Relaxed structures: Mn2PtNi9

One point defect at a time was put into Mn2PtNi9: Ni vacancy (site 3 of 4); Pt-on-Ni antisite (site 4 of 4). The perfect cell has 24 atoms. Its lattice was held, and the atoms relaxed.

Mn2PtNi9 (Cmmm), spin-polarized, relaxed in r2SCAN:
{"group": "Cmmm", "cell": {"a": 5.065, "b": 15.19, "c": 3.578}, "sites": [["Mn", "4i", 0, 0.3316, 0], ["Ni", "2b", 0, 0.5, 0], ["Ni", "4f", 0.25, 0.25, 0.5], ["Ni", "4i", 0, 0.1671, 0], ["Ni", "8q", 0.2472, 0.4152, 0.5], ["Pt", "2a", 0, 0, 0]]}

A neutral Ni vacancy (site 3 of 4) in Mn2PtNi9 (Cmmm), 24-atom cell, spin-polarized, relaxed in r2SCAN:
{"group": "C2/m", "cell": {"a": 10.13, "b": 7.156, "c": 8.006, "beta": 108.44}, "sites": [["Mn", "8j", 0.0773, 0.2373, 0.345], ["Ni", "2d", 0, 0.5, 0.5], ["Ni", "4g", 0, 0.2489, 0], ["Ni", "4i", 0.0808, 0.5, 0.8289], ["Ni", "4i", 0.0864, 0, 0.834], ["Ni", "4i", 0.1631, 0, 0.1719], ["Ni", "4i", 0.1631, 0.5, 0.1708], ["Ni", "4i", 0.2437, 0.5, 0.4943], ["Ni", "8j", 0.1743, 0.2506, 0.6696], ["Pt", "4e", 0.25, 0.25, 0]]}

A neutral Ni vacancy (site 3 of 4) in Mn2PtNi9 (Cmmm), 24-atom cell, spin-polarized, relaxed in PBEsol:
{"group": "C2/m", "cell": {"a": 10.018, "b": 7.071, "c": 7.93, "beta": 108.41}, "sites": [["Mn", "8j", 0.0785, 0.2399, 0.3423], ["Ni", "2d", 0, 0.5, 0.5], ["Ni", "4g", 0, 0.2491, 0], ["Ni", "4i", 0.0799, 0.5, 0.8267], ["Ni", "4i", 0.0833, 0, 0.8276], ["Ni", "4i", 0.1638, 0.5, 0.1734], ["Ni", "4i", 0.1639, 0, 0.1734], ["Ni", "4i", 0.2462, 0.5, 0.4964], ["Ni", "8j", 0.1707, 0.2495, 0.6646], ["Pt", "4e", 0.25, 0.25, 0]]}

A neutral Pt-on-Ni antisite (site 4 of 4) in Mn2PtNi9 (Cmmm), 24-atom cell, spin-polarized, relaxed in r2SCAN:
{"group": "C2/m", "cell": {"a": 10.13, "b": 7.156, "c": 8.006, "beta": 108.44}, "sites": [["Mn", "4i", 0.0844, 0.5, 0.3367], ["Mn", "4i", 0.0855, 0, 0.3431], ["Ni", "2b", 0, 0.5, 0], ["Ni", "4f", 0.25, 0.25, 0.5], ["Ni", "4h", 0, 0.251, 0.5], ["Ni", "4i", 0.1662, 0.5, 0.6645], ["Ni", "4i", 0.1665, 0, 0.6662], ["Ni", "8j", 0.0821, 0.2516, 0.8252], ["Ni", "8j", 0.1696, 0.2514, 0.1748], ["Pt", "2a", 0, 0, 0], ["Pt", "4i", 0.243, 0.5, 0.9995]]}

A neutral Pt-on-Ni antisite (site 4 of 4) in Mn2PtNi9 (Cmmm), 24-atom cell, spin-polarized, relaxed in PBEsol:
{"group": "C2/m", "cell": {"a": 10.018, "b": 7.071, "c": 7.93, "beta": 108.41}, "sites": [["Mn", "4i", 0.0842, 0.5, 0.3357], ["Mn", "4i", 0.0853, 0, 0.3421], ["Ni", "2b", 0, 0.5, 0], ["Ni", "4f", 0.25, 0.25, 0.5], ["Ni", "4h", 0, 0.2511, 0.5], ["Ni", "4i", 0.1653, 0.5, 0.6607], ["Ni", "4i", 0.1653, 0, 0.6622], ["Ni", "8j", 0.0804, 0.2517, 0.8234], ["Ni", "8j", 0.1688, 0.2515, 0.1766], ["Pt", "2a", 0, 0, 0], ["Pt", "4i", 0.2438, 0.5, 0.9995]]}
